Computed properties of MgLa6Zn (P4/mmm)

This crystal was modelled from MgLa6Al (P4/mmm; itself made from La3Al by substitution) by replacing Al by Zn.

PBEsol: plane-wave DFT, gave the structure
PET-OMAD-S: machine-learned potential, relaxed for itself
r2SCAN: meta-GGA DFT, relaxed for itself

Computing times, on virtual CPUs of a shared Intel Xeon (Granite Rapids) server
Method | k-points | One run
PBEsol | 8×8×4 | 2.1 min on 1 CPU
r2SCAN | 8×8×4 | 2.3 min on 1 CPU
PET-OMAD-S | n/a | under 1 s on 1 CPU
One run is the wall time to compute the 8-atom cell from scratch, at fixed geometry with those k-points, plus any analysis of its bands, orbitals and charges, which differs between methods.

The density of states is a broadened average over interpolated bands, and can be 20% or more from the value at the Fermi level itself.

The crystal is tetragonal (P4/mmm). Its primitive cell in fractional coordinates:
a, b, c = 4.938, 4.938, 9.873 Å; α, β, γ = 90°, 90°, 90°
Mg 0 0 0.5
Zn 0 0 0
La 0.5 0.5 0
La 0.5 0 0.2407
La 0 0.5 0.2407
La 0.5 0.5 0.5
La 0.5 0 0.7593
La 0 0.5 0.7593

Property | Method and value
Formation energy (eV/atom) | PBEsol gives −0.041, PET-OMAD-S gives −0.163, r2SCAN gives −0.059
Volume per atom (Å³) | PBEsol gives 30.09, PET-OMAD-S gives 30.09, r2SCAN gives 32.10
Bulk modulus (GPa) | PET-OMAD-S gives 34
Density of states at E_F (states/eV per atom) | PBEsol gives 1.22, r2SCAN gives 1.14

It has no band gap in PBEsol, and the states at the Fermi level are mainly La d.

At 0 K, PET-OMAD-S finds it unstable, with imaginary vibration at the zone centre (down to 41i cm⁻¹).